Tetragonal Lu2GeTe from first principles

Lu2GeTe was modelled from In2GeTe (I-42d) by replacing In by Lu.

How was it computed?
Structure relaxed by r2SCAN in our DFT code. Also run on that structure: the hybrid HSE06 (our DFT code). Relaxed separately: PBEsol (our DFT code) and the machine-learned potential PET-OMat-S.

Computing times, on virtual CPUs of a shared AMD EPYC server
Method | k-points | One run
r2SCAN (our DFT code) | 8×8×8 | 2.3 min on 2 CPUs
r2SCAN (GPAW) | 8×8×8 | not given
PBEsol (our DFT code) | 8×8×8 | 2.9 min on 1 CPU
r2SCAN+D3(BJ) (our DFT code) | 8×8×8 | 2.3 min on 1 CPU
r2SCANh (our DFT code) | 3×3×3 | 75 s on 2 CPUs
HSE06 (our DFT code) | 3×3×3 | 58 s on 2 CPUs
PET-OMat-S | n/a | under 1 s on 1 CPU
One run is the wall time to compute the 8-atom cell from scratch, at fixed geometry with those k-points, plus any analysis of its bands, orbitals and charges, which differs between methods.

Spin-orbit coupling is left out of the properties listed below, though the crystal holds Te.

What does the calculation predict?
Property | Method and value
Band gap (eV) | r2SCAN gives 0.67, HSE06 gives 0.92, PBEsol gives 0.33
Formation energy (eV/atom) | r2SCAN gives −0.725, PBEsol gives −0.473, PET-OMat-S gives −0.576
Volume per atom (Å³) | r2SCAN gives 35.45, PBEsol gives 34.51, PET-OMat-S gives 36.02
Bulk modulus (GPa) | PET-OMat-S gives 38
Harmonic-mean electron mass (m_e) | r2SCAN gives 0.859
Harmonic-mean hole mass (m_e) | r2SCAN gives 0.62, PBEsol gives 0.44

In r2SCAN the gap is direct; the valence edge is mainly Ge p and Lu d; the conduction edge is mainly Lu d.

What is known of its stability?
At 0 K, PET-OMat-S finds no imaginary vibration in a supercell of 64 atoms.

Where are the atoms?
{"space_group": "I-42d (No. 122)", "abc_angstrom": [6.551, 6.551, 13.218], "angles": [90, 90, 90], "sites": [["Ge", "4a", 0, 0, 0], ["Lu", "8d", 0.25, 0.29, 0.375], ["Te", "4b", 0, 0, 0.5]]}

Lu has 2 Ge at 2.70 and 2 Te at 3.00 Å.